Monoclinic Ba4Ca3MgGe4 from first principles

Ba4Ca3MgGe4 was built from BaCaGe (Pnma) by replacing 25% of the Ca by Mg in an ordered pattern.

How was it computed?
Structure relaxed by HSE06 in the program VASP. Relaxed separately: r2SCAN (VASP) and the machine-learned potential PET-OMAD-S.

Computing times, on virtual CPUs of a shared Intel Xeon server
Method | k-points | One run
HSE06 (VASP) | 2×3×2 | 6.9 min on 16 CPUs
r2SCAN (VASP) | 3×5×3 | 5.2 min on 4 CPUs
mTASK (VASP) | 3×5×3 | 57 min on 2 CPUs
PET-OMAD-S | n/a | under 1 s on 1 CPU
One run is the wall time to compute the 12-atom cell from scratch, at fixed geometry with those k-points, plus any analysis of its bands, orbitals and charges, which differs between methods. Semilocal runs correct the energies, forces and stresses of HSE06 (VASP) for a coarse k-mesh, and a single run's time leaves them out.

The HSE06 k-mesh is coarse, which can put its gap about 0.1 eV off.

Where are the atoms?
data_Ba4Ca3MgGe4
_symmetry_space_group_name_H-M 'Pm'
_symmetry_Int_Tables_number 6
_cell_length_a 8.479
_cell_length_b 4.998
_cell_length_c 9.172
_cell_angle_alpha 90
_cell_angle_beta 91.15
_cell_angle_gamma 90
loop_
_atom_site_label
_atom_site_fract_x
_atom_site_fract_y
_atom_site_fract_z
Mg1 0.632 0.5 0.9391
Ca1 0.3603 0 0.069
Ca2 0.8589 0 0.4253
Ca3 0.1484 0.5 0.5742
Ge1 0.7783 0.5 0.6169
Ge2 0.2225 0 0.3881
Ge3 0.7185 0 0.0996
Ge4 0.2901 0.5 0.893
Ba1 0.5179 0.5 0.3189
Ba2 0.4878 0 0.6897
Ba3 0.9628 0 0.8213
Ba4 0.0227 0.5 0.1648

What does the calculation predict?
Method | Band gap (eV) | Formation energy (eV/atom) | Volume per atom (Å³) | Bulk modulus (GPa)
HSE06 | 0.60 | −0.617 | 32.39 | n/a
r2SCAN | 0.44 | −0.677 | 32.13 | n/a
PET-OMAD-S | n/a | −0.583 | 30.89 | 31

In HSE06 the gap is indirect. mTASK in the program VASP disagrees on the band gap, giving 1.04 eV. PBEsol in the program VASP disagrees on the band gap, giving 0.17 eV. GLLB-SC in the program GPAW has no result, as it didn't converge within the allowed steps.

What is known of its stability?
At 0 K, PET-OMAD-S finds no imaginary vibration in a supercell of 24 atoms. Its HSE06 energy of mixing from BaCaGe and BaMgGe in the Pnma structure is +8 meV/atom.